Crystal record: Hf3Ti2CN4 (R3m)

The starting structure is that of HfN (Fm-3m), with 1/5 of the N replaced by C and 2/5 of the Hf replaced by Ti in one ordered arrangement.

The geometry is from PBE (VASP, 520 eV cutoff) under symmetry constraints. Values from the machine-learned potential MACE-MPA-0 follow a separate relaxation.

Computing times, on virtual CPUs of a shared server
Method | k-points | One run
PBE (VASP) | 10×10×10 | 2.2 min on 4 CPUs
MACE-MPA-0 | n/a | under 1 s on 1 CPU
One run is the wall time to compute the 10-atom cell from scratch, at fixed geometry with those k-points, plus any analysis of its bands, orbitals and charges, which differs between methods.

The formation energy's elemental references include diamond-cubic C. The density of states is a broadened average over interpolated bands, and can be 20% or more from the value at the Fermi level itself. The k-mesh alone can make changes of about 3% in the density of states, so its trend here is hardly resolved.

The crystal is trigonal (R3m). Its primitive cell in POSCAR format:
Hf3Ti2CN4
1.0
-3.1635 0 0
1.5818 -2.7397 0
1.5818 0.9132 12.7688
C N Ti Hf
1 4 2 3
Direct
0.6029 0.3014 0.9043
0.7942 0.8971 0.6914
0.9931 0.4966 0.4897
0.2003 0.1002 0.3005
0.4093 0.7046 0.1139
0.594 0.797 0.391
0.8072 0.4036 0.2108
0.0057 0.0028 0.0085
0.2007 0.6004 0.8011
0.3926 0.1963 0.5888

Formation energy (eV/atom): PBE gives −1.587, MACE-MPA-0 gives −1.654
Bulk modulus (GPa): MACE-MPA-0 gives 269
Density of states within 0.4 eV of E_F (states/eV per atom): PBE gives 0.33

At 0 K, MACE-MPA-0 finds no imaginary vibration in a supercell of 40 atoms.